Relaxed structures: InAl2As2Sb

In InAl2As2Sb, a fraction x of the Al atoms was replaced by Ga. Every composition used one cell of 12 atoms with 4 of these sites, and the atoms and the lattice relaxed.

InAl2As2Sb (Cm), relaxed in r2SCAN+rVV10:
{"group": "Cm", "cell": {"a": 13.909, "b": 4.214, "c": 5.965, "beta": 115.05}, "sites": [["Al", "2a", 0.0014, 0, 0.9774], ["Al", "2a", 0.1732, 0.5, 0.686], ["As", "2a", 0.1608, 0, 0.8967], ["As", "2a", 0.332, 0.5, 0.6067], ["In", "2a", 0.3246, 0, 0.3355], ["Sb", "2a", 0.0076, 0.5, 0.2478]]}

InAl2As2Sb (started in Cm), relaxed in HSEsol:
12
Lattice="-6.9238 -2.0984 -0.0026 -4.4081 2.0985 -5.3784 2.5155 -4.1963 -5.3754" pbc="T T T"
Al -1.968 -2.098 -10.635
As -7.484 -4.196 -8.633
In -8.061 -2.098 -7.185
Sb -3.885 -4.196 -6.711
Sb -3.884 0 -6.711
Al -4.483 -2.098 -5.259
As 0.025 -4.196 -4.828
As -6.899 -2.098 -4.83
Al -0.674 -2.098 -3.687
Al -7.597 0 -3.689
As -3.076 -2.098 -3.254
In -3.653 0 -1.806

In2Al3GaAs4Sb2 (P1), relaxed in PBEsol (doubtful: it relaxed to a cell whose proportions differ from the given one's by over 8%):
12
Lattice="-6.9563 -2.1071 -0.0021 -4.4285 2.1073 -5.4037 2.528 -4.2144 -5.4015" pbc="T T T"
Ga -1.969 -2.106 -10.705
As -7.523 -4.213 -8.685
In -8.098 -2.111 -7.218
Sb -3.909 -4.211 -6.74
Sb -3.905 -0.003 -6.737
Al -4.509 -2.108 -5.271
As 0.035 -4.213 -4.849
As -6.933 -2.108 -4.846
Al -0.674 -2.108 -3.703
Al -7.635 0.001 -3.711
As -3.087 -2.108 -3.268
In -3.669 0.003 -1.812

In2Al3GaAs4Sb2 (P1), relaxed in r2SCAN+rVV10:
12
Lattice="-6.951 -2.1042 -0.0015 -4.4246 2.1044 -5.4018 2.5264 -4.2086 -5.4002" pbc="T T T"
Ga -1.968 -2.104 -10.699
As -7.513 -4.208 -8.685
In -8.092 -2.107 -7.215
Sb -3.908 -4.205 -6.738
Sb -3.905 -0.003 -6.734
Al -4.505 -2.105 -5.267
As 0.036 -4.207 -4.844
As -6.925 -2.105 -4.843
Al -0.674 -2.104 -3.703
Al -7.629 0 -3.71
As -3.082 -2.105 -3.272
In -3.666 0.003 -1.811

In2Al3GaAs4Sb2 (P1), relaxed in HSE06:
12
Lattice="-6.9769 -2.1123 -0.0012 -4.4409 2.1126 -5.4216 2.5359 -4.2241 -5.4198" pbc="T T T"
Ga -1.975 -2.111 -10.739
As -7.539 -4.223 -8.711
In -8.122 -2.114 -7.242
Sb -3.92 -4.219 -6.762
Sb -3.917 -0.005 -6.76
Al -4.521 -2.113 -5.292
As 0.031 -4.224 -4.865
As -6.95 -2.113 -4.863
Al -0.676 -2.113 -3.712
Al -7.655 0 -3.717
As -3.096 -2.112 -3.283
In -3.682 0.003 -1.82

InAlGaAs2Sb (P1), relaxed in PBEsol (doubtful: it relaxed to a cell whose proportions differ from the given one's by over 8%):
12
Lattice="-6.9543 -2.1062 0.0013 -4.4244 2.1059 -5.4015 2.5297 -4.2119 -5.4027" pbc="T T T"
Ga -1.969 -2.101 -10.706
As -7.517 -4.211 -8.687
In -8.09 -2.112 -7.215
Sb -3.904 -4.209 -6.743
Sb -3.901 -0.003 -6.732
Al -4.505 -2.113 -5.27
As 0.036 -4.206 -4.851
As -6.928 -2.113 -4.844
Ga -0.669 -2.108 -3.686
Al -7.632 0 -3.71
As -3.084 -2.105 -3.263
In -3.666 0.007 -1.812

InAlGaAs2Sb (P1), relaxed in r2SCAN+rVV10:
12
Lattice="-6.9481 -2.103 0.0018 -4.4201 2.103 -5.3987 2.528 -4.2062 -5.4006" pbc="T T T"
Ga -1.967 -2.098 -10.699
As -7.506 -4.205 -8.685
In -8.083 -2.108 -7.212
Sb -3.902 -4.203 -6.738
Sb -3.9 -0.003 -6.729
Al -4.501 -2.11 -5.266
As 0.037 -4.202 -4.846
As -6.919 -2.108 -4.841
Ga -0.668 -2.104 -3.685
Al -7.625 -0.001 -3.707
As -3.08 -2.102 -3.267
In -3.663 0.007 -1.81

InAlGaAs2Sb (P1), relaxed in HSE06:
12
Lattice="-6.9785 -2.1124 0.0023 -4.439 2.1123 -5.4212 2.5392 -4.2241 -5.4232" pbc="T T T"
Ga -1.973 -2.108 -10.744
As -7.537 -4.224 -8.714
In -8.118 -2.115 -7.243
Sb -3.918 -4.22 -6.765
Sb -3.912 -0.005 -6.756
Al -4.519 -2.117 -5.293
As 0.034 -4.224 -4.872
As -6.948 -2.114 -4.865
Ga -0.671 -2.114 -3.699
Al -7.656 -0.001 -3.716
As -3.099 -2.111 -3.279
In -3.683 0.006 -1.82

InAlGaAs2Sb (P1), relaxed in HSEsol:
12
Lattice="-6.9172 -2.0944 0.0011 -4.401 2.0942 -5.3719 2.5158 -4.1876 -5.3724" pbc="T T T"
Ga -1.959 -2.088 -10.645
As -7.479 -4.187 -8.634
In -8.05 -2.098 -7.176
Sb -3.88 -4.187 -6.704
Sb -3.879 -0.001 -6.696
Al -4.479 -2.1 -5.242
As 0.034 -4.182 -4.828
As -6.892 -2.101 -4.822
Ga -0.665 -2.096 -3.666
Al -7.591 0 -3.687
As -3.068 -2.093 -3.243
In -3.649 0.006 -1.803

In2AlGa3As4Sb2 (P1), relaxed in PBEsol (doubtful: it relaxed to a cell whose proportions differ from the given one's by over 8%):
12
Lattice="-6.9502 -2.1037 0.0016 -4.4218 2.1042 -5.397 2.5287 -4.208 -5.3985" pbc="T T T"
Ga -1.966 -2.108 -10.683
As -7.51 -4.206 -8.665
In -8.087 -2.1 -7.206
Sb -3.902 -4.207 -6.724
Sb -3.901 0.001 -6.73
Ga -4.5 -2.099 -5.288
As 0.036 -4.214 -4.843
As -6.917 -2.098 -4.843
Al -0.674 -2.104 -3.706
Ga -7.623 0 -3.684
As -3.088 -2.106 -3.278
In -3.663 -0.004 -1.812

In2AlGa3As4Sb2 (P1), relaxed in r2SCAN+rVV10:
12
Lattice="-6.944 -2.1006 0.0018 -4.4176 2.1008 -5.3939 2.5265 -4.2013 -5.3957" pbc="T T T"
Ga -1.965 -2.105 -10.676
As -7.501 -4.2 -8.664
In -8.08 -2.097 -7.202
Sb -3.901 -4.201 -6.72
Sb -3.9 0.001 -6.725
Ga -4.496 -2.096 -5.283
As 0.036 -4.205 -4.839
As -6.909 -2.096 -4.838
Al -0.674 -2.101 -3.703
Ga -7.615 0 -3.683
As -3.082 -2.102 -3.28
In -3.66 -0.004 -1.811

In2AlGa3As4Sb2 (P1), relaxed in HSE06:
12
Lattice="-6.9791 -2.1112 0.0014 -4.4403 2.1114 -5.4204 2.5386 -4.2213 -5.4209" pbc="T T T"
Ga -1.975 -2.113 -10.73
As -7.542 -4.22 -8.701
In -8.124 -2.107 -7.239
Sb -3.915 -4.222 -6.753
Sb -3.918 0.001 -6.76
Ga -4.517 -2.107 -5.31
As 0.033 -4.223 -4.867
As -6.948 -2.11 -4.866
Al -0.677 -2.111 -3.716
Ga -7.653 0 -3.698
As -3.097 -2.112 -3.289
In -3.68 -0.003 -1.821

InGa2As2Sb (P1), relaxed in r2SCAN:
12
Lattice="-6.9704 -2.1086 0.005 -4.4319 2.1087 -5.4127 2.5385 -4.2172 -5.4177" pbc="T T T"
Ga -1.972 -2.109 -10.719
As -7.525 -4.217 -8.699
In -8.106 -2.109 -7.231
Sb -3.912 -4.217 -6.746
Sb -3.912 0 -6.746
Ga -4.511 -2.109 -5.302
As 0.037 -4.217 -4.862
As -6.933 -2.108 -4.857
Ga -0.671 -2.109 -3.699
Ga -7.642 0 -3.694
As -3.093 -2.109 -3.287
In -3.674 0 -1.819

InGa2As2Sb (P1), relaxed in PBEsol (doubtful: it relaxed to a cell whose proportions differ from the given one's by over 8%):
12
Lattice="-6.9559 -2.1013 0.0052 -4.4226 2.1015 -5.4008 2.5334 -4.2028 -5.4059" pbc="T T T"
Ga -1.968 -2.101 -10.694
As -7.51 -4.203 -8.678
In -8.089 -2.102 -7.212
Sb -3.901 -4.202 -6.735
Sb -3.901 0 -6.735
Ga -4.501 -2.101 -5.288
As 0.037 -4.202 -4.852
As -6.919 -2.101 -4.847
Ga -0.67 -2.101 -3.693
Ga -7.626 0 -3.688
As -3.088 -2.102 -3.277
In -3.667 0 -1.812

InGa2As2Sb (P1), relaxed in r2SCAN+rVV10:
12
Lattice="-6.9411 -2.0992 0.0048 -4.4135 2.0994 -5.3904 2.5278 -4.1987 -5.3952" pbc="T T T"
Ga -1.964 -2.099 -10.674
As -7.493 -4.199 -8.664
In -8.072 -2.1 -7.2
Sb -3.896 -4.198 -6.72
Sb -3.896 0 -6.72
Ga -4.492 -2.099 -5.279
As 0.037 -4.198 -4.84
As -6.904 -2.099 -4.835
Ga -0.668 -2.099 -3.686
Ga -7.61 0 -3.681
As -3.08 -2.099 -3.274
In -3.658 0 -1.81

InGa2As2Sb (P1), relaxed in HSE06:
12
Lattice="-6.981 -2.111 0.0039 -4.4394 2.111 -5.4205 2.5411 -4.2206 -5.4236" pbc="T T T"
Ga -1.975 -2.11 -10.734
As -7.54 -4.221 -8.705
In -8.122 -2.11 -7.241
Sb -3.915 -4.221 -6.756
Sb -3.915 0 -6.757
Ga -4.516 -2.11 -5.31
As 0.034 -4.221 -4.873
As -6.947 -2.111 -4.869
Ga -0.672 -2.11 -3.703
Ga -7.653 0 -3.699
As -3.101 -2.11 -3.285
In -3.683 0 -1.821

InGa2As2Sb (P1), relaxed in HSEsol:
12
Lattice="-6.9104 -2.0899 0.0039 -4.3945 2.0899 -5.365 2.5155 -4.1784 -5.3681" pbc="T T T"
Ga -1.955 -2.088 -10.623
As -7.464 -4.179 -8.616
In -8.04 -2.089 -7.166
Sb -3.876 -4.179 -6.688
Sb -3.876 0.001 -6.689
Ga -4.471 -2.089 -5.255
As 0.034 -4.179 -4.821
As -6.876 -2.089 -4.818
Ga -0.666 -2.089 -3.667
Ga -7.576 0 -3.663
As -3.069 -2.09 -3.251
In -3.645 0 -1.801
